Crystal record: PtTa2S6 (C2/m)

The starting structure is a calculated one from the Open Quantum Materials Database.

The geometry is from r2SCAN+D3(BJ) (our DFT code, 500 eV cutoff) under symmetry constraints. Values from rVV10 (our DFT code) follow a separate relaxation.

Computing times, on virtual CPUs of a shared AMD EPYC server
Method | k-points | One run
r2SCAN+D3(BJ) (our DFT code) | 10×10×10 | 1.9 min on 2 CPUs
r2SCAN+D3(BJ) (VASP) | 10×10×10 | not given
rVV10 (our DFT code) | 10×10×10 | 80 s on 2 CPUs
SCAN+rVV10 (VASP) | 10×10×10 | not given
r2SCAN (our DFT code) | 10×10×10 | 70 s on 2 CPUs
HSE06+D3(BJ) (our DFT code) | 10×10×10 | 2 min on 16 CPUs
One run is the wall time to compute the 9-atom cell from scratch, at fixed geometry with those k-points, plus any analysis of its bands, orbitals and charges, which differs between methods.

The formation energy's elemental references include the S8 molecule. The density of states is a broadened average over interpolated bands, and can be 20% or more from the value at the Fermi level itself. The k-mesh alone can make changes of about 3% in the density of states, so its trend here is hardly resolved.

Formation energy (eV/atom): r2SCAN+D3(BJ) gives −1.074, rVV10 gives −0.966
Volume per atom (Å³): r2SCAN+D3(BJ) gives 19.34, rVV10 gives 20.04
Bulk modulus (GPa): rVV10 gives 49
Density of states at E_F (states/eV per atom): r2SCAN+D3(BJ) gives 0.11, rVV10 gives 0.13
Shear modulus (GPa): rVV10 gives 25
Highest phonon at Γ (cm⁻¹): rVV10 gives 379

It has no band gap in r2SCAN+D3(BJ), and the states at the Fermi level are mainly Ta d and S p. It has none in HSE06+D3(BJ) either.

At 0 K, rVV10 finds no imaginary vibration at the zone centre.

The crystal is monoclinic, C2/m (No. 12), with a = 11.879 Å, b = 3.272 Å, c = 9.944 Å, β = 115.8°. Its sites are S 4i (0.0114, 0, 0.241), 4i (0.2173, 0, 0.127), 4i (0.3394, 0, 0.458); Ta 4i (0.6836, 0, 0.293); Pt 2a (0, 0, 0).